Relaxed structures: Hf3Ti2C5

Films of Hf3Ti2C5 with (010) faces were cut to different thicknesses. Each has the bulk's composition, and bare surfaces. The in-plane lattice was held at the bulk's, and all atoms relaxed.

Hf3Ti2C5 (Immm), relaxed in r2SCAN (VASP):
{"group": "Immm", "cell": {"a": 3.198, "b": 4.536, "c": 15.966}, "sites": [["C", "2d", 0, 0.5, 0], ["C", "4j", 0, 0.5, 0.2045], ["C", "4j", 0, 0.5, 0.3959], ["Hf", "2a", 0, 0, 0], ["Hf", "4i", 0, 0, 0.3965], ["Ti", "4i", 0, 0, 0.2016]]}

Hf3Ti2C5 (Immm), relaxed in PBEsol (VASP):
{"group": "Immm", "cell": {"a": 3.176, "b": 4.504, "c": 15.848}, "sites": [["C", "2d", 0, 0.5, 0], ["C", "4j", 0, 0.5, 0.2048], ["C", "4j", 0, 0.5, 0.3955], ["Hf", "2a", 0, 0, 0], ["Hf", "4i", 0, 0, 0.3963], ["Ti", "4i", 0, 0, 0.2016]]}

The (010) surface of Hf3Ti2C5 (Immm), 4.5 Å film, relaxed in r2SCAN (VASP):
20
Lattice="15.9665 0 0 0 3.1985 0 0 0 15.2523" pbc="T T F"
C 0 0 6.434
C 3.271 0 6.534
C 12.696 0 6.534
Hf 1.641 1.599 6.466
Hf 14.326 1.599 6.466
C 6.344 0 6.594
C 9.622 0 6.594
Hf 7.983 1.599 6.595
Ti 4.809 1.599 6.662
Ti 11.157 1.599 6.662
Ti 3.174 0 8.59
Ti 12.793 0 8.59
Hf 0 0 8.657
C 1.639 1.599 8.659
C 4.713 1.599 8.719
C 11.254 1.599 8.719
C 14.328 1.599 8.659
Hf 6.343 0 8.787
Hf 9.624 0 8.787
C 7.983 1.599 8.818

The (010) surface of Hf3Ti2C5 (Immm), 4.5 Å film, relaxed in PBEsol (VASP):
20
Lattice="15.8479 0 0 0 3.1763 0 0 0 15.2523" pbc="T T F"
C 0 0 6.431
C 3.255 0 6.532
C 12.593 0 6.532
Hf 1.633 1.588 6.466
Hf 14.215 1.588 6.466
C 6.291 0 6.597
C 9.557 0 6.597
Hf 7.924 1.588 6.605
Ti 4.774 1.588 6.67
Ti 11.074 1.588 6.67
Hf 0 0 8.648
Ti 3.15 0 8.583
Ti 12.698 0 8.583
C 1.633 1.588 8.656
C 4.669 1.588 8.72
C 11.179 1.588 8.72
C 14.215 1.588 8.656
Hf 6.291 0 8.786
Hf 9.557 0 8.786
C 7.924 1.588 8.822

The (010) surface of Hf3Ti2C5 (Immm), 6.8 Å film, relaxed in r2SCAN (VASP):
30
Lattice="15.9665 0 0 0 3.1985 0 0 0 17.5045" pbc="T T F"
C 0 0 6.457
C 3.274 0 6.546
C 6.329 0 6.48
C 9.637 0 6.48
C 12.692 0 6.546
Hf 1.647 1.599 6.544
Hf 7.983 1.599 6.512
Hf 14.319 1.599 6.544
Ti 4.784 1.599 6.648
Ti 11.182 1.599 6.648
Hf 0 0 8.752
Ti 3.21 0 8.752
Hf 6.363 0 8.752
Hf 9.603 0 8.752
Ti 12.756 0 8.752
C 1.653 1.599 8.752
C 4.738 1.599 8.752
C 7.983 1.599 8.752
C 11.228 1.599 8.752
C 14.314 1.599 8.752
Ti 4.784 1.599 10.857
Ti 11.182 1.599 10.857
C 0 0 11.048
C 3.274 0 10.958
C 6.329 0 11.024
C 9.637 0 11.024
C 12.692 0 10.958
Hf 1.647 1.599 10.96
Hf 7.983 1.599 10.992
Hf 14.319 1.599 10.96

The (010) surface of Hf3Ti2C5 (Immm), 6.8 Å film, relaxed in PBEsol (VASP):
30
Lattice="15.8479 0 0 0 3.1763 0 0 0 17.5045" pbc="T T F"
C 0 0 6.465
C 6.276 0 6.49
C 9.572 0 6.49
Hf 7.924 1.588 6.526
C 3.257 0 6.561
C 12.591 0 6.561
Hf 1.638 1.588 6.557
Hf 14.21 1.588 6.557
Ti 4.749 1.588 6.664
Ti 11.099 1.588 6.664
Hf 0 0 8.752
Ti 3.186 0 8.752
Hf 6.314 0 8.752
Hf 9.534 0 8.752
Ti 12.662 0 8.752
C 1.646 1.588 8.752
C 4.698 1.588 8.752
C 7.924 1.588 8.752
C 11.15 1.588 8.752
C 14.202 1.588 8.752
Ti 4.749 1.588 10.84
Ti 11.099 1.588 10.84
C 3.257 0 10.943
C 12.591 0 10.943
Hf 1.638 1.588 10.947
Hf 14.21 1.588 10.947
C 0 0 11.039
C 6.276 0 11.015
C 9.572 0 11.015
Hf 7.924 1.588 10.979

The (010) surface of Hf3Ti2C5 (Immm), 9.0 Å film, relaxed in r2SCAN (VASP):
40
Lattice="15.9665 0 0 0 3.1985 0 0 0 19.7568" pbc="T T F"
C 0 0 6.41
C 3.282 0 6.53
C 6.331 0 6.486
C 9.636 0 6.486
C 12.684 0 6.53
Hf 1.653 1.599 6.509
Hf 7.983 1.599 6.526
Hf 14.313 1.599 6.509
Ti 4.788 1.599 6.661
Ti 11.178 1.599 6.661
Hf 0 0 8.721
C 1.654 1.599 8.708
C 7.983 1.599 8.75
C 14.312 1.599 8.708
Ti 3.214 0 8.76
Hf 6.352 0 8.787
Hf 9.615 0 8.787
Ti 12.753 0 8.76
C 4.732 1.599 8.77
C 11.235 1.599 8.77
C 0 0 11.007
C 3.252 0 10.987
C 6.329 0 11.049
C 9.638 0 11.049
C 12.715 0 10.987
Hf 1.631 1.599 10.969
Ti 4.769 1.599 10.996
Hf 7.983 1.599 11.036
Ti 11.197 1.599 10.996
Hf 14.335 1.599 10.969
Ti 3.195 0 13.095
Ti 12.772 0 13.095
Hf 0 0 13.231
Hf 6.33 0 13.248
Hf 9.637 0 13.248
C 4.701 1.599 13.227
C 11.265 1.599 13.227
C 1.653 1.599 13.271
C 7.983 1.599 13.347
C 14.314 1.599 13.271

The (010) surface of Hf3Ti2C5 (Immm), 9.0 Å film, relaxed in PBEsol (VASP):
40
Lattice="15.8479 0 0 0 3.1763 0 0 0 19.7568" pbc="T T F"
C 0 0 6.407
C 3.267 0 6.533
C 6.276 0 6.493
C 9.572 0 6.493
C 12.58 0 6.533
Hf 1.645 1.588 6.53
Hf 7.924 1.588 6.548
Hf 14.203 1.588 6.53
Ti 4.752 1.588 6.691
Ti 11.096 1.588 6.691
Hf 0 0 8.728
C 1.649 1.588 8.716
C 14.199 1.588 8.716
Ti 3.189 0 8.776
Hf 6.303 0 8.797
Hf 9.545 0 8.797
Ti 12.659 0 8.776
C 4.691 1.588 8.785
C 7.924 1.588 8.758
C 11.157 1.588 8.785
C 0 0 10.998
C 3.233 0 10.972
C 6.275 0 11.041
C 9.573 0 11.041
C 12.615 0 10.972
Hf 1.621 1.588 10.96
Ti 4.735 1.588 10.981
Hf 7.924 1.588 11.029
Ti 11.113 1.588 10.981
Hf 14.227 1.588 10.96
Ti 3.172 0 13.066
Ti 12.676 0 13.066
Hf 0 0 13.208
Hf 6.279 0 13.227
Hf 9.569 0 13.227
C 4.656 1.588 13.224
C 11.191 1.588 13.224
C 1.648 1.588 13.263
C 7.924 1.588 13.35
C 14.2 1.588 13.263
